Relaxed structures: VNi2Al

In VNi2Al, every V atom was replaced by Cr or Ga. Each began in the structure of VNi2Al, and the atoms and the lattice relaxed within its symmetry.

VNi2Al (Fm-3m), relaxed in r2SCAN (VASP):
{"group": "Fm-3m", "cell": {"a": 5.749}, "sites": [["Al", "4b", 0, 0, 0.5], ["Ni", "8c", 0.25, 0.25, 0.25], ["V", "4a", 0, 0, 0]]}

VNi2Al (Fm-3m), relaxed in LDA (GPAW):
{"group": "Fm-3m", "cell": {"a": 5.678}, "sites": [["Al", "4b", 0, 0, 0.5], ["Ni", "8c", 0.25, 0.25, 0.25], ["V", "4a", 0, 0, 0]]}

VNi2Al (Fm-3m), relaxed in MS2 (GPAW):
{"group": "Fm-3m", "cell": {"a": 5.749}, "sites": [["Al", "4b", 0, 0, 0.5], ["Ni", "8c", 0.25, 0.25, 0.25], ["V", "4a", 0, 0, 0]]}

VNi2Al (Fm-3m), relaxed in rMS-RPBEl (VASP):
{"group": "Fm-3m", "cell": {"a": 5.772}, "sites": [["Al", "4b", 0, 0, 0.5], ["Ni", "8c", 0.25, 0.25, 0.25], ["V", "4a", 0, 0, 0]]}

CrNi2Al (Fm-3m), spin-polarized, relaxed in r2SCAN (VASP):
{"group": "Fm-3m", "cell": {"a": 5.777}, "sites": [["Al", "4b", 0, 0, 0.5], ["Cr", "4a", 0, 0, 0], ["Ni", "8c", 0.25, 0.25, 0.25]]}

CrNi2Al (Fm-3m), spin-polarized, relaxed in PBEsol (VASP):
{"group": "Fm-3m", "cell": {"a": 5.717}, "sites": [["Al", "4b", 0, 0, 0.5], ["Cr", "4a", 0, 0, 0], ["Ni", "8c", 0.25, 0.25, 0.25]]}

GaNi2Al (Fm-3m), relaxed in r2SCAN (VASP):
{"group": "Fm-3m", "cell": {"a": 5.738}, "sites": [["Al", "4b", 0, 0, 0.5], ["Ga", "4a", 0, 0, 0], ["Ni", "8c", 0.25, 0.25, 0.25]]}

GaNi2Al (Fm-3m), relaxed in LDA (GPAW):
{"group": "Fm-3m", "cell": {"a": 5.682}, "sites": [["Al", "4b", 0, 0, 0.5], ["Ga", "4a", 0, 0, 0], ["Ni", "8c", 0.25, 0.25, 0.25]]}

GaNi2Al (Fm-3m), relaxed in MS2 (GPAW):
{"group": "Fm-3m", "cell": {"a": 5.737}, "sites": [["Al", "4b", 0, 0, 0.5], ["Ga", "4a", 0, 0, 0], ["Ni", "8c", 0.25, 0.25, 0.25]]}

GaNi2Al (Fm-3m), relaxed in rMS-RPBEl (VASP):
{"group": "Fm-3m", "cell": {"a": 5.766}, "sites": [["Al", "4b", 0, 0, 0.5], ["Ga", "4a", 0, 0, 0], ["Ni", "8c", 0.25, 0.25, 0.25]]}
